Relaxed structures: Ge3Si5C6

In Ge3Si5C6, one C atom in 12 (site 6 of 6) was replaced by B, N or S. All runs used one cell of 28 atoms, in which the atoms and the lattice relaxed.

Ge3Si5C6 (P1), relaxed in r2SCAN:
28
Lattice="-5.4022 1.5986 0.041 0.0004 6.3959 0.0007 1.0556 3.1968 -10.0023" pbc="T T T"
Si -0.756 6.394 -9.7
Si -0.756 9.592 -9.699
Ge -2.981 6.395 -9.03
Ge -2.98 9.593 -9.03
C -3.267 4.796 -7.848
C -3.267 7.994 -7.848
Si 0.198 3.197 -7.567
Si 0.199 6.395 -7.566
C -0.57 4.796 -6.686
C -0.569 7.994 -6.685
C -2.238 4.796 -6.608
C -2.238 7.994 -6.608
Si -2.766 3.197 -5.69
Si -2.765 6.395 -5.69
Si 0.432 4.797 -4.98
Si 0.433 7.995 -4.979
C 0.208 3.198 -3.864
C 0.209 6.396 -3.863
Ge -1.764 3.197 -3.653
Ge -1.764 6.395 -3.652
C -4.559 4.796 -2.365
C -4.559 7.994 -2.364
Si -2.659 1.598 -2.282
Si -2.659 4.796 -2.282
Ge -5.106 3.197 -1.255
Ge -5.106 6.395 -1.255
C -1.633 1.598 -0.721
C -1.633 4.796 -0.72

Ge3Si5C6 (P1), relaxed in PBEsol:
28
Lattice="-5.3813 1.5927 0.0456 0.0009 6.3738 0.0016 1.06 3.1845 -10.0059" pbc="T T T"
Si -0.729 6.37 -9.693
Si -0.729 9.557 -9.692
Ge -2.966 6.372 -9.029
Ge -2.965 9.559 -9.029
C -3.232 4.779 -7.835
C -3.232 7.965 -7.834
Si 0.216 3.185 -7.553
Si 0.217 6.372 -7.553
C -0.579 4.779 -6.685
C -0.578 7.966 -6.684
C -2.208 4.779 -6.62
C -2.207 7.966 -6.619
Si -2.758 3.185 -5.702
Si -2.757 6.372 -5.701
Si 0.423 4.78 -4.984
Si 0.423 7.966 -4.983
C 0.217 3.186 -3.862
C 0.218 6.373 -3.861
Ge -1.756 3.185 -3.658
Ge -1.755 6.372 -3.657
C -4.549 4.779 -2.377
C -4.549 7.966 -2.376
Si -2.656 1.592 -2.269
Si -2.655 4.779 -2.268
Ge -5.088 3.185 -1.261
Ge -5.087 6.372 -1.26
C -1.626 1.593 -0.713
C -1.626 4.779 -0.712

Ge3Si5C6 (P1), relaxed in HSE06:
28
Lattice="-5.3835 1.5921 0.0441 0.0015 6.3732 0.0017 1.058 3.1842 -9.9927" pbc="T T T"
Si -0.742 6.37 -9.687
Si -0.741 9.556 -9.686
Ge -2.969 6.371 -9.016
Ge -2.968 9.558 -9.015
C -3.244 4.778 -7.832
C -3.244 7.965 -7.832
Si 0.208 3.185 -7.551
Si 0.209 6.372 -7.55
C -0.572 4.778 -6.677
C -0.571 7.965 -6.676
C -2.217 4.778 -6.607
C -2.217 7.965 -6.606
Si -2.753 3.185 -5.693
Si -2.752 6.371 -5.692
Si 0.429 4.779 -4.975
Si 0.43 7.966 -4.974
C 0.214 3.186 -3.857
C 0.215 6.372 -3.857
Ge -1.752 3.185 -3.652
Ge -1.751 6.371 -3.651
C -4.547 4.778 -2.362
C -4.546 7.964 -2.362
Si -2.654 1.591 -2.272
Si -2.653 4.778 -2.271
Ge -5.093 3.184 -1.258
Ge -5.092 6.371 -1.257
C -1.625 1.592 -0.718
C -1.625 4.779 -0.717

B substituting for C (site 6 of 6) in Ge3Si5C6 (P1), 1 in 12, relaxed in r2SCAN:
28
Lattice="-5.4317 1.5971 0.0439 0 6.3884 0.0001 1.0664 3.194 -10.0704" pbc="T T T"
Si -0.756 6.346 -9.732
Si -0.749 9.624 -9.721
Ge -2.986 6.373 -9.081
Ge -2.979 9.597 -9.091
C -3.304 4.792 -7.883
C -3.281 7.984 -7.918
Si 0.196 3.216 -7.603
Si 0.199 6.367 -7.615
C -0.561 4.794 -6.686
C -2.251 7.983 -6.673
C -0.576 7.983 -6.74
C -2.253 4.793 -6.641
Si -2.786 3.186 -5.749
Si -2.775 6.396 -5.737
Si 0.441 4.793 -5.009
Si 0.429 7.983 -5.034
C 0.194 3.191 -3.906
C 0.223 6.391 -3.878
Ge -1.766 3.198 -3.716
Ge -1.751 6.384 -3.699
C -4.588 4.78 -2.426
C -4.546 7.997 -2.383
Si -2.664 1.602 -2.27
Si -2.727 4.786 -2.291
Ge -5.132 3.199 -1.26
Ge -5.133 6.385 -1.274
C -1.631 1.595 -0.726
B -1.636 4.793 -0.705

B substituting for C (site 6 of 6) in Ge3Si5C6 (P1), 1 in 12, relaxed in PBEsol:
28
Lattice="-5.4102 1.5908 0.0474 -0.0011 6.3593 -0.0011 1.0686 3.1811 -10.0803" pbc="T T T"
Si -0.73 6.316 -9.73
Si -0.722 9.586 -9.719
Ge -2.973 6.344 -9.088
Ge -2.966 9.556 -9.099
C -3.268 4.771 -7.872
C -3.247 7.95 -7.912
Si 0.214 3.204 -7.593
Si 0.216 6.338 -7.608
C -2.222 4.773 -6.658
C -0.576 4.774 -6.69
C -2.221 7.948 -6.692
C -0.588 7.948 -6.748
Si -2.781 3.172 -5.767
Si -2.77 6.369 -5.755
Si 0.43 4.774 -5.019
Si 0.416 7.946 -5.046
C 0.201 3.177 -3.91
C 0.23 6.363 -3.879
Ge -1.76 3.186 -3.728
Ge -1.744 6.355 -3.709
C -4.581 4.759 -2.443
C -4.538 7.962 -2.4
Si -2.662 1.597 -2.258
Si -2.727 4.764 -2.274
Ge -5.114 3.186 -1.267
Ge -5.115 6.358 -1.283
C -1.624 1.588 -0.722
B -1.63 4.772 -0.695

B substituting for C (site 6 of 6) in Ge3Si5C6 (P1), 1 in 12, relaxed in HSE06:
28
Lattice="-5.4153 1.5908 0.0477 0 6.3629 0.0002 1.0702 3.1812 -10.0606" pbc="T T T"
Si -0.741 6.318 -9.717
Si -0.735 9.588 -9.705
Ge -2.974 6.347 -9.066
Ge -2.968 9.56 -9.077
C -3.282 4.773 -7.865
C -3.26 7.952 -7.902
Si 0.206 3.204 -7.586
Si 0.209 6.341 -7.599
C -0.566 4.775 -6.677
C -2.23 7.951 -6.671
C -0.579 7.951 -6.732
C -2.232 4.774 -6.639
Si -2.775 3.173 -5.753
Si -2.764 6.371 -5.74
Si 0.439 4.775 -5.005
Si 0.427 7.951 -5.031
C 0.2 3.178 -3.903
C 0.229 6.366 -3.873
Ge -1.754 3.186 -3.716
Ge -1.738 6.358 -3.699
C -4.579 4.76 -2.424
C -4.535 7.966 -2.381
Si -2.66 1.596 -2.257
Si -2.725 4.766 -2.277
Ge -5.121 3.186 -1.262
Ge -5.12 6.36 -1.278
C -1.624 1.588 -0.724
B -1.631 4.774 -0.698

N substituting for C (site 6 of 6) in Ge3Si5C6 (P1), 1 in 12, relaxed in r2SCAN:
28
Lattice="-5.4636 1.5728 0.1252 0.0123 6.3321 -0.005 1.2337 3.1757 -10.0046" pbc="T T T"
Si -0.723 9.5 -9.655
Si -0.692 6.318 -9.642
Ge -2.945 9.533 -9.001
Ge -2.9 6.29 -8.946
C -3.25 4.74 -7.761
C -3.167 7.918 -7.801
Si 0.294 3.159 -7.565
Si 0.34 6.345 -7.568
C -0.472 4.752 -6.69
C -0.447 7.919 -6.677
C -2.162 4.748 -6.56
C -2.119 7.918 -6.566
Si -2.662 3.168 -5.616
Si -2.665 6.334 -5.631
Si 0.578 4.761 -5.009
Si 0.583 7.918 -5.013
C 0.381 3.161 -3.903
C 0.338 6.357 -3.9
Ge -1.575 3.216 -3.595
Ge -1.629 6.277 -3.591
C -4.436 7.968 -2.364
Si -2.599 1.599 -2.27
C -4.442 4.706 -2.346
Si -2.591 4.734 -2.14
Ge -5.116 6.343 -1.357
Ge -5.101 3.169 -1.199
C -1.611 1.57 -0.699
N -2.175 4.723 -0.446

N substituting for C (site 6 of 6) in Ge3Si5C6 (P1), 1 in 12, relaxed in PBEsol:
28
Lattice="-5.4424 1.5533 0.1304 0.0242 6.2954 -0.0082 1.2462 3.1646 -10.0167" pbc="T T T"
Si -0.671 9.448 -9.662
Si -0.645 6.269 -9.643
Ge -2.868 6.246 -8.957
Ge -2.912 9.473 -9.014
C -3.203 4.707 -7.751
C -3.111 7.867 -7.8
Si 0.323 3.144 -7.559
Si 0.378 6.307 -7.563
C -0.474 4.725 -6.694
C -0.44 7.875 -6.687
C -2.116 4.719 -6.579
C -2.069 7.871 -6.591
Si -2.643 6.299 -5.652
Si -2.65 3.147 -5.635
Si 0.583 4.738 -5.023
Si 0.59 7.88 -5.029
C 0.393 3.154 -3.905
C 0.366 6.327 -3.906
Ge -1.565 3.201 -3.608
Ge -1.598 6.223 -3.606
C -4.445 4.684 -2.35
C -4.406 7.925 -2.381
Si -2.593 1.578 -2.255
Si -2.607 4.709 -2.122
Ge -5.12 6.321 -1.353
Ge -5.081 3.147 -1.205
C -1.591 1.55 -0.697
N -2.168 4.681 -0.435

S substituting for C (site 6 of 6) in Ge3Si5C6 (P1), 1 in 12, relaxed in r2SCAN:
28
Lattice="-5.4645 1.6141 0.0307 0.0017 6.4615 -0.0095 1.0517 3.2467 -10.217" pbc="T T T"
Si -0.862 9.892 -9.756
Si -0.801 6.279 -9.745
Ge -3.069 6.453 -9.198
Ge -3.147 9.718 -9.156
C -3.321 8.071 -7.985
C -3.355 4.872 -7.938
Si 0.175 3.262 -7.664
Si 0.194 6.457 -7.661
C -0.614 4.864 -6.782
C -2.29 8.082 -6.755
C -0.613 8.09 -6.849
C -2.298 4.866 -6.703
Si -2.82 3.232 -5.796
Si -2.827 6.487 -5.807
Si 0.401 4.867 -5.09
Si 0.405 8.101 -5.142
C 0.15 3.238 -4.024
C 0.205 6.51 -4.008
Ge -1.756 6.521 -3.788
Ge -1.805 3.125 -3.736
C -4.659 4.807 -2.583
Si -2.798 4.86 -2.614
C -4.626 8.177 -2.546
Si -2.711 7.973 -2.273
Ge -4.503 6.483 -1.456
Ge -5.159 3.255 -1.351
S -1.647 4.822 -0.763
C -1.614 1.62 -0.722

S substituting for C (site 6 of 6) in Ge3Si5C6 (P1), 1 in 12, relaxed in PBEsol:
28
Lattice="-5.4024 1.5864 0.0462 0.0236 6.4237 0.0414 1.0566 3.1507 -10.2591" pbc="T T T"
Si -0.736 6.151 -9.746
Si -0.781 9.763 -9.709
Ge -3.019 6.372 -9.2
Ge -3.094 9.635 -9.129
C -3.233 7.982 -7.965
C -3.273 4.806 -7.915
Si 0.208 3.216 -7.654
Si 0.237 6.382 -7.644
C -0.6 4.801 -6.775
C -2.21 7.991 -6.757
C -0.587 8.001 -6.832
C -2.229 4.801 -6.708
Si -2.785 3.162 -5.846
Si -2.776 6.409 -5.804
Si 0.404 4.805 -5.085
Si 0.42 8.001 -5.12
C 0.18 3.172 -4.033
C 0.231 6.423 -3.964
Ge -1.768 3.021 -3.792
Ge -1.734 6.438 -3.758
C -4.605 4.714 -2.581
Si -2.748 4.725 -2.614
C -4.558 8.052 -2.496
Si -2.658 7.907 -2.212
Ge -4.525 6.361 -1.399
Ge -5.091 3.175 -1.336
C -1.6 1.599 -0.718
S -1.625 4.797 -0.747
